Computed properties of KLiAgF6 (P312)

KLiAgF6 was modelled from NaLiCuF6 (P312) by replacing Cu by Ag, then replacing Na by K.

How was it computed?
Structure relaxed by r2SCAN in our DFT code. Relaxed separately: the hybrid HSE06 (our DFT code), the machine-learned potential SevenNet-0 and the hybrid HSE03 (our DFT code).

Computing times, on virtual CPUs of a shared AMD EPYC server
Method | k-points | One run
r2SCAN (our DFT code) | 7×7×6 | 50 s on 1 CPU
rSCAN (VASP) | 7×7×6 | not given
MS0 (VASP) | 7×7×6 | not given
HSE03 (our DFT code) | 7×7×6 | 76 s on 6 CPUs
HSE06 (our DFT code) | 7×7×6 | 71 s on 6 CPUs
SevenNet-0 | n/a | under 1 s on 1 CPU
One run is the wall time to compute the 9-atom cell from scratch, at fixed geometry with those k-points, plus any analysis of its bands, orbitals and charges, which differs between methods.

HSE06 tends to make a metal's bands too wide and its moments too large, so a GGA is often nearer to measurement. HSE03 tends to make a metal's bands too wide and its moments too large, so a GGA is often nearer to measurement. HSE03 is the screened hybrid HSE with about the range that was first printed for it, which is shorter than HSE06's. The density of states is a broadened average over interpolated bands, and can be 20% or more from the value at the Fermi level itself. The k-mesh alone can make changes of about 3% in the density of states, so its trend here is hardly resolved. A review of the runs doubts the density of states, as the average over energy may be far from the value at the Fermi level itself, and can even change the other way.

Where are the atoms?
The crystal is trigonal, P312 (No. 149), with a = 5.244 Å, c = 5.823 Å. Its sites are Li 1d (1/3, 2/3, 1/2); F 6l (0.6358, 0.0057, 0.310); K 1a (0, 0, 0); Ag 1f (2/3, 1/3, 1/2).

What is known of its stability?
At 0 K, r2SCAN finds it unstable, with imaginary vibration at the zone centre (down to 227i cm⁻¹), though local-orbital LDA in the program SIESTA finds no imaginary vibration at the zone centre.

What does the calculation predict?
Property | r2SCAN | HSE06 | SevenNet-0 | HSE03
Formation energy (eV/atom) | −1.944 | −1.696 | −1.786 | n/a
Volume per atom (Å³) | 15.41 | 15.79 | 16.64 | 15.82
Bulk modulus (GPa) | n/a | n/a | 22 | n/a
Density of states at E_F (states/eV per atom) | 1.12 | 0.88 | n/a | 1.04
Highest phonon at Γ (cm⁻¹) | 538 | 641 | 460 | 540

It has no band gap in r2SCAN, and the states at the Fermi level are mainly F p and Ag d. It has none in HSE03 or HSE06 either.